Relaxed structures: Nb2WMoSe8

One point defect at a time was put into Nb2WMoSe8: Se vacancy (site 4 of 8); Se vacancy (site 7 of 8); Nb vacancy (site 2 of 2). The perfect cell has 36 atoms. Its lattice was held, and the atoms relaxed.

Nb2WMoSe8 (P3m1), relaxed in r2SCAN+rVV10:
{"group": "P3m1", "cell": {"a": 3.382, "c": 26.007}, "sites": [["Mo", "1a", 0, 0, 0.3745], ["Nb", "1a", 0, 0, 0.8757], ["Nb", "1c", "2/3", "1/3", 0.624], ["Se", "1a", 0, 0, 0.0629], ["Se", "1a", 0, 0, 0.1887], ["Se", "1a", 0, 0, 0.559], ["Se", "1a", 0, 0, 0.689], ["Se", "1c", "2/3", "1/3", 0.3118], ["Se", "1c", "2/3", "1/3", 0.4373], ["Se", "1c", "2/3", "1/3", 0.8107], ["Se", "1c", "2/3", "1/3", 0.9407], ["W", "1c", "2/3", "1/3", 0.1258]]}

Nb2WMoSe8 (P3m1), relaxed in rVV10:
{"group": "P3m1", "cell": {"a": 3.428, "c": 26.108}, "sites": [["Mo", "1a", 0, 0, 0.6255], ["Nb", "1a", 0, 0, 0.1243], ["Nb", "1b", "1/3", "2/3", 0.376], ["Se", "1a", 0, 0, 0.3101], ["Se", "1a", 0, 0, 0.442], ["Se", "1a", 0, 0, 0.8103], ["Se", "1a", 0, 0, 0.9381], ["Se", "1b", "1/3", "2/3", 0.0583], ["Se", "1b", "1/3", "2/3", 0.1902], ["Se", "1b", "1/3", "2/3", 0.5618], ["Se", "1b", "1/3", "2/3", 0.6891], ["W", "1b", "1/3", "2/3", 0.8742]]}

A neutral Se vacancy (site 4 of 8) in Nb2WMoSe8 (P3m1), 36-atom cell, relaxed in r2SCAN+rVV10:
{"group": "P31m", "cell": {"a": 5.858, "c": 26.007}, "sites": [["Mo", "1a", 0, 0, 0.3745], ["Mo", "2b", "1/3", "2/3", 0.3745], ["Nb", "1a", 0, 0, 0.8761], ["Nb", "2b", "1/3", "2/3", 0.8761], ["Nb", "3c", 0, 0.6667, 0.6242], ["Se", "1a", 0, 0, 0.1878], ["Se", "1a", 0, 0, 0.5592], ["Se", "1a", 0, 0, 0.6892], ["Se", "2b", "1/3", "2/3", 0.0627], ["Se", "2b", "1/3", "2/3", 0.1877], ["Se", "2b", "1/3", "2/3", 0.5592], ["Se", "2b", "1/3", "2/3", 0.6892], ["Se", "3c", 0, 0.6666, 0.4372], ["Se", "3c", 0, 0.6667, 0.8112], ["Se", "3c", 0, 0.6667, 0.9412], ["Se", "3c", 0, 0.6668, 0.3118], ["W", "3c", 0, 0.6735, 0.1252]]}

A neutral Se vacancy (site 4 of 8) in Nb2WMoSe8 (P3m1), 36-atom cell, relaxed in rVV10:
{"group": "P31m", "cell": {"a": 5.938, "c": 26.108}, "sites": [["Mo", "1a", 0, 0, 0.3742], ["Mo", "2b", "1/3", "2/3", 0.3741], ["Nb", "1a", 0, 0, 0.8765], ["Nb", "2b", "1/3", "2/3", 0.8764], ["Nb", "3c", 0, 0.6667, 0.6242], ["Se", "1a", 0, 0, 0.1891], ["Se", "1a", 0, 0, 0.5582], ["Se", "1a", 0, 0, 0.6901], ["Se", "2b", "1/3", "2/3", 0.0615], ["Se", "2b", "1/3", "2/3", 0.1884], ["Se", "2b", "1/3", "2/3", 0.5582], ["Se", "2b", "1/3", "2/3", 0.6901], ["Se", "3c", 0, 0.6666, 0.4379], ["Se", "3c", 0, 0.6667, 0.8106], ["Se", "3c", 0, 0.6668, 0.9425], ["Se", "3c", 0, 0.6668, 0.3105], ["W", "3c", 0, 0.6751, 0.1251]]}

A neutral Se vacancy (site 7 of 8) in Nb2WMoSe8 (P3m1), 36-atom cell, relaxed in r2SCAN+rVV10:
{"group": "P31m", "cell": {"a": 5.858, "c": 26.007}, "sites": [["Mo", "3c", 0, 0.3333, 0.375], ["Nb", "1a", 0, 0, 0.6238], ["Nb", "2b", "1/3", "2/3", 0.6239], ["Nb", "3c", 0, 0.3788, 0.8773], ["Se", "1a", 0, 0, 0.3123], ["Se", "1a", 0, 0, 0.4378], ["Se", "1a", 0, 0, 0.9205], ["Se", "2b", "1/3", "2/3", 0.3123], ["Se", "2b", "1/3", "2/3", 0.4378], ["Se", "2b", "1/3", "2/3", 0.8087], ["Se", "2b", "1/3", "2/3", 0.9455], ["Se", "3c", 0, 0.3326, 0.0636], ["Se", "3c", 0, 0.3333, 0.6889], ["Se", "3c", 0, 0.3335, 0.559], ["Se", "3c", 0, 0.3336, 0.1895], ["W", "1a", 0, 0, 0.1267], ["W", "2b", "1/3", "2/3", 0.1265]]}

A neutral Se vacancy (site 7 of 8) in Nb2WMoSe8 (P3m1), 36-atom cell, relaxed in rVV10:
{"group": "P31m", "cell": {"a": 5.938, "c": 26.108}, "sites": [["Mo", "3c", 0, 0.3333, 0.3751], ["Nb", "1a", 0, 0, 0.624], ["Nb", "2b", "1/3", "2/3", 0.624], ["Nb", "3c", 0, 0.385, 0.8769], ["Se", "1a", 0, 0, 0.3115], ["Se", "1a", 0, 0, 0.4388], ["Se", "1a", 0, 0, 0.9176], ["Se", "2b", "1/3", "2/3", 0.3115], ["Se", "2b", "1/3", "2/3", 0.4388], ["Se", "2b", "1/3", "2/3", 0.8069], ["Se", "2b", "1/3", "2/3", 0.9468], ["Se", "3c", 0, 0.3326, 0.063], ["Se", "3c", 0, 0.3332, 0.69], ["Se", "3c", 0, 0.3334, 0.5582], ["Se", "3c", 0, 0.3336, 0.1908], ["W", "1a", 0, 0, 0.1271], ["W", "2b", "1/3", "2/3", 0.1268]]}

A neutral Nb vacancy (site 2 of 2) in Nb2WMoSe8 (P3m1), 36-atom cell, relaxed in r2SCAN+rVV10:
{"group": "P31m", "cell": {"a": 5.858, "c": 26.007}, "sites": [["Mo", "3c", 0, 0.3336, 0.3751], ["Nb", "2b", "1/3", "2/3", 0.6246], ["Nb", "3c", 0, 0.3337, 0.8746], ["Se", "1a", 0, 0, 0.3124], ["Se", "1a", 0, 0, 0.4378], ["Se", "1a", 0, 0, 0.8099], ["Se", "1a", 0, 0, 0.9398], ["Se", "2b", "1/3", "2/3", 0.3124], ["Se", "2b", "1/3", "2/3", 0.438], ["Se", "2b", "1/3", "2/3", 0.8096], ["Se", "2b", "1/3", "2/3", 0.9399], ["Se", "3c", 0, 0.3295, 0.5613], ["Se", "3c", 0, 0.3297, 0.6878], ["Se", "3c", 0, 0.3333, 0.0627], ["Se", "3c", 0, 0.3333, 0.1885], ["W", "1a", 0, 0, 0.1256], ["W", "2b", "1/3", "2/3", 0.1256]]}

A neutral Nb vacancy (site 2 of 2) in Nb2WMoSe8 (P3m1), 36-atom cell, relaxed in rVV10:
{"group": "P31m", "cell": {"a": 5.938, "c": 26.108}, "sites": [["Mo", "3c", 0, 0.3337, 0.375], ["Nb", "2b", "1/3", "2/3", 0.6246], ["Nb", "3c", 0, 0.3337, 0.8745], ["Se", "1a", 0, 0, 0.3114], ["Se", "1a", 0, 0, 0.4386], ["Se", "1a", 0, 0, 0.809], ["Se", "1a", 0, 0, 0.9406], ["Se", "2b", "1/3", "2/3", 0.3114], ["Se", "2b", "1/3", "2/3", 0.4389], ["Se", "2b", "1/3", "2/3", 0.8086], ["Se", "2b", "1/3", "2/3", 0.9407], ["Se", "3c", 0, 0.3287, 0.6886], ["Se", "3c", 0, 0.3287, 0.5604], ["Se", "3c", 0, 0.3333, 0.0619], ["Se", "3c", 0, 0.3333, 0.1897], ["W", "1a", 0, 0, 0.1258], ["W", "2b", "1/3", "2/3", 0.1258]]}
